Relaxed structures: V2O5

Films of V2O5 with (010) faces were cut to different thicknesses. Each has the bulk's composition, and bare surfaces. The in-plane lattice was held at the bulk's, and all atoms relaxed.

The (010) surface of V2O5 (Pmmn), 5.8 Å film, relaxed in r2SCAN (VASP):
7
Lattice="3.5489 0 0 0 4.2752 0 0 0 17.2395" pbc="T T F"
O 3.371 4.228 6.422
O 1.597 2.247 6.775
V 1.597 3.842 6.889
O 1.597 4.157 8.62
V 1.597 3.842 10.351
O 1.597 2.247 10.465
O 3.371 4.228 10.817

The (010) surface of V2O5 (Pmmn), 11.7 Å film, relaxed in r2SCAN (VASP):
14
Lattice="3.5489 0 0 0 4.2752 0 0 0 23.0749" pbc="T T F"
O 3.371 0.107 6.458
O 1.597 2.394 6.761
V 1.597 3.987 6.905
O 1.597 4.272 8.641
O 1.597 2.221 10.326
V 1.597 3.811 10.355
O 3.371 4.258 10.752
O 1.597 0.017 12.323
V 3.371 0.464 12.72
O 3.371 2.054 12.749
O 3.371 0.003 14.434
V 3.371 0.289 16.17
O 3.371 1.882 16.314
O 1.597 4.168 16.617

The (010) surface of V2O5 (Pmmn), 11.7 Å film, relaxed in PBEsol (Quantum ESPRESSO):
14
Lattice="3.5405 0 0 0 4.3342 0 0 0 23.0749" pbc="T T F"
O 3.363 0.137 6.479
O 1.593 2.481 6.764
V 1.593 4.065 6.919
O 1.593 0.001 8.654
O 1.593 2.278 10.325
V 1.593 3.861 10.362
O 3.363 4.314 10.756
O 1.593 0.02 12.319
V 3.363 0.473 12.713
O 3.363 2.056 12.75
O 3.363 4.333 14.421
V 3.363 0.269 16.156
O 3.363 1.853 16.311
O 1.593 4.197 16.596

The (010) surface of V2O5 (Pmmn), 17.5 Å film, relaxed in r2SCAN (VASP):
21
Lattice="3.5489 0 0 0 4.2752 0 0 0 28.9103" pbc="T T F"
O 3.371 0.06 6.477
O 1.597 2.345 6.776
V 1.597 3.938 6.923
O 1.597 4.22 8.66
O 1.597 2.171 10.344
V 1.597 3.761 10.374
O 3.371 4.208 10.768
O 1.597 4.242 12.347
V 3.371 0.419 12.736
O 3.371 2.009 12.755
O 3.371 4.249 14.455
V 3.371 0.419 16.174
O 3.371 2.009 16.156
O 1.597 4.242 16.563
O 3.371 4.208 18.142
V 1.597 3.761 18.536
O 1.597 2.171 18.567
O 1.597 4.22 20.25
V 1.597 3.938 21.987
O 1.597 2.345 22.134
O 3.371 0.06 22.433
